Relaxed structures: FeNiCu

In FeNiCu, one Fe atom in 9 was replaced by Cr, Mn or Pt. All runs used one cell of 27 atoms, in which the atoms and the lattice relaxed.

FeNiCu (P3m1), spin-polarized, relaxed in PBEsol:
{"group": "P3m1", "cell": {"a": 2.483, "c": 6.15}, "sites": [["Cu", "1b", "1/3", "2/3", 0.9977], ["Fe", "1a", 0, 0, 0.3401], ["Ni", "1c", "2/3", "1/3", 0.6623]]}

Cr substituting for Fe in FeNiCu (P3m1), 1 in 9, spin-polarized, relaxed in PBEsol (doubtful):
{"group": "R3m", "cell": {"a": 7.443, "c": 18.48}, "sites": [["Cr", "3a", 0, 0, 0.1161], ["Cu", "9b", 0.2217, 0.1108, 0.6661], ["Cu", "9b", 0.2221, 0.4441, 0.6655], ["Cu", "9b", 0.2222, 0.4443, 0.9991], ["Fe", "3a", 0, 0, 0.4465], ["Fe", "3a", 0, 0, 0.7804], ["Fe", "18c", 0.0003, 0.3331, 0.1132], ["Ni", "9b", 0.1096, 0.5548, 0.8877], ["Ni", "9b", 0.1107, 0.5553, 0.2204], ["Ni", "9b", 0.1109, 0.5555, 0.5538]]}

Mn substituting for Fe in FeNiCu (P3m1), 1 in 9, spin-polarized, relaxed in PBEsol:
{"group": "R3m", "cell": {"a": 7.444, "c": 18.469}, "sites": [["Cu", "9b", 0.1108, 0.5554, 0.6676], ["Cu", "9b", 0.111, 0.5555, 0.334], ["Cu", "9b", 0.111, 0.222, 0.3341], ["Fe", "3a", 0, 0, 0.2201], ["Fe", "3a", 0, 0, 0.5532], ["Fe", "18c", 0.0001, 0.3341, 0.8867], ["Mn", "3a", 0, 0, 0.8868], ["Ni", "9b", 0.2219, 0.111, 0.446], ["Ni", "9b", 0.222, 0.444, 0.4456], ["Ni", "9b", 0.2222, 0.4444, 0.7793]]}

Pt substituting for Fe in FeNiCu (P3m1), 1 in 9, spin-polarized, relaxed in PBEsol:
{"group": "R3m", "cell": {"a": 7.504, "c": 18.506}, "sites": [["Cu", "9b", 0.1075, 0.5537, 0.6691], ["Cu", "9b", 0.1109, 0.2219, 0.6674], ["Cu", "9b", 0.1111, 0.2221, 0.3341], ["Fe", "3a", 0, 0, 0.2201], ["Fe", "3a", 0, 0, 0.553], ["Fe", "18c", 0.0062, 0.3338, 0.2197], ["Ni", "9b", 0.2198, 0.4396, 0.4444], ["Ni", "9b", 0.2218, 0.1109, 0.1128], ["Ni", "9b", 0.2219, 0.4438, 0.1123], ["Pt", "3a", 0, 0, 0.8886]]}
